Relaxed structures: Cu3SSe2

In Cu3SSe2, every Cu atom was replaced by Fe, Ni or Zn. Each began in the structure of Cu3SSe2, and the atoms and the lattice relaxed within its symmetry.

Fe3SSe2 (P63/mmc), spin-polarized, unstable to distortion according to a learned potential, relaxed in PBE (doubtful):
{"group": "P6_3/mmc", "cell": {"a": 3.653, "c": 18.336}, "sites": [["Fe", "2d", "1/3", "2/3", 0.75], ["Fe", "4f", "1/3", "2/3", 0.1357], ["S", "2c", "1/3", "2/3", 0.25], ["Se", "4e", 0, 0, 0.0877]]}

Zn3SSe2 (Cmcm), unstable to distortion according to a learned potential, relaxed in PBE:
{"group": "Cmcm", "cell": {"a": 4.012, "b": 6.949, "c": 23.884}, "sites": [["S", "4c", 0, 0.299, 0.75], ["Se", "8f", 0, 0.0344, 0.1039], ["Zn", "4c", 0, 0.3676, 0.25], ["Zn", "8f", 0, 0.2989, 0.6268]]}

Fe3SSe2 (Cmcm), held on the lattice of Cu3SSe2, spin-polarized, relaxed in PBE:
{"group": "Cmcm", "cell": {"a": 3.859, "b": 6.922, "c": 17.092}, "sites": [["Fe", "4c", 0, 0.4455, 0.75], ["Fe", "8f", 0, 0.3614, 0.1284], ["S", "4c", 0, 0.2266, 0.25], ["Se", "8f", 0, 0.0221, 0.0787]]}
